Relaxed structures: CdS

Films of CdS with (11-20) faces were cut to different thicknesses. Each has the bulk's composition, and bare surfaces. The in-plane lattice was held at the bulk's, and all atoms relaxed.

The (11-20) surface of CdS (R3m), 4.1 Å film, relaxed in HSE06:
20
Lattice="17.1171 -0.0028 0 -1.0138 7.148 0 0 0 15.0615" pbc="T T F"
S 11.182 0.382 6.339
S 0.771 1.337 6.306
S 7.49 2.353 6.342
S 14.222 3.261 6.372
S 3.457 6.618 6.361
Cd 6.706 0.157 7.14
Cd 13.418 1.056 7.122
Cd 3.105 1.387 7.101
Cd 9.825 2.283 7.13
Cd 16.542 3.188 7.213
Cd 16.035 6.762 7.848
Cd 6.199 3.731 7.921
Cd 12.911 4.63 7.939
Cd 9.318 5.857 7.931
Cd 2.598 4.961 7.96
S 3.964 3.044 8.7
S 10.675 3.956 8.722
S 6.983 5.927 8.72
S 13.715 6.835 8.69
S 0.264 4.911 8.756

The (11-20) surface of CdS (R3m), 4.1 Å film, relaxed in r2SCAN:
20
Lattice="17.0966 -0.0025 0 -1.0124 7.1383 0 0 0 15.0615" pbc="T T F"
S 11.171 0.376 6.326
S 0.77 1.339 6.292
S 7.481 2.356 6.329
S 3.456 6.596 6.347
S 14.206 3.271 6.359
Cd 6.695 0.162 7.149
Cd 13.399 1.07 7.131
Cd 3.101 1.37 7.112
Cd 9.813 2.272 7.141
Cd 16.521 3.183 7.226
Cd 16.015 6.752 7.836
Cd 6.189 3.731 7.913
Cd 12.892 4.639 7.93
Cd 2.595 4.94 7.95
Cd 9.307 5.841 7.921
S 3.962 3.026 8.714
S 10.665 3.945 8.735
S 6.975 5.925 8.732
S 13.7 6.84 8.702
S 0.264 4.908 8.77
